Relaxed structures: Al2AsSb

In Al2AsSb, one Sb atom in 7 was replaced by P, Se or Sn. All runs used one cell of 28 atoms, in which the atoms and the lattice relaxed.

P substituting for Sb in Al2AsSb (R3m), 1 in 7, relaxed in PBEsol (VASP):
{"group": "R3", "cell": {"a": 10.983, "c": 20.375}, "sites": [["Al", "3a", 0, 0, 0.3807], ["Al", "3a", 0, 0, 0.8798], ["Al", "9b", 0.0421, 0.2175, 0.0435], ["Al", "9b", 0.0464, 0.2389, 0.5348], ["Al", "9b", 0.142, 0.7126, 0.8704], ["Al", "9b", 0.1474, 0.7185, 0.3817], ["As", "3a", 0, 0, 0.5006], ["As", "9b", 0.0457, 0.2342, 0.1647], ["As", "9b", 0.1454, 0.7135, 0.5027], ["P", "3a", 0, 0, 0.9992], ["Sb", "9b", 0.0527, 0.2432, 0.665], ["Sb", "9b", 0.1422, 0.7185, 0.0004]]}

Se substituting for Sb in Al2AsSb (R3m), 1 in 7, relaxed in PBEsol (VASP):
{"group": "R3", "cell": {"a": 11.01, "c": 20.461}, "sites": [["Al", "3a", 0, 0, 0.3811], ["Al", "3a", 0, 0, 0.8706], ["Al", "9b", 0.0447, 0.2304, 0.0466], ["Al", "9b", 0.0453, 0.2375, 0.5345], ["Al", "9b", 0.1422, 0.7137, 0.8699], ["Al", "9b", 0.1482, 0.7201, 0.3822], ["As", "3a", 0, 0, 0.5007], ["As", "9b", 0.0464, 0.2343, 0.1665], ["As", "9b", 0.1442, 0.7149, 0.5027], ["Sb", "9b", 0.054, 0.2416, 0.6644], ["Sb", "9b", 0.1414, 0.7163, 0.9994], ["Se", "3a", 0, 0, 0.9992]]}

Sn substituting for Sb in Al2AsSb (R3m), 1 in 7, relaxed in PBEsol (VASP):
{"group": "R3", "cell": {"a": 11.021, "c": 20.769}, "sites": [["Al", "3a", 0, 0, 0.1301], ["Al", "3a", 0, 0, 0.6183], ["Al", "9b", 0.048, 0.8095, 0.7971], ["Al", "9b", 0.0481, 0.8082, 0.2859], ["Al", "9b", 0.1435, 0.4277, 0.1299], ["Al", "9b", 0.1467, 0.4339, 0.6174], ["As", "3a", 0, 0, 0.4994], ["As", "9b", 0.0474, 0.8091, 0.1675], ["As", "9b", 0.142, 0.4274, 0.4988], ["Sb", "9b", 0.0507, 0.8113, 0.6684], ["Sb", "9b", 0.1421, 0.4273, 0.0012], ["Sn", "3a", 0, 0, 0.0041]]}
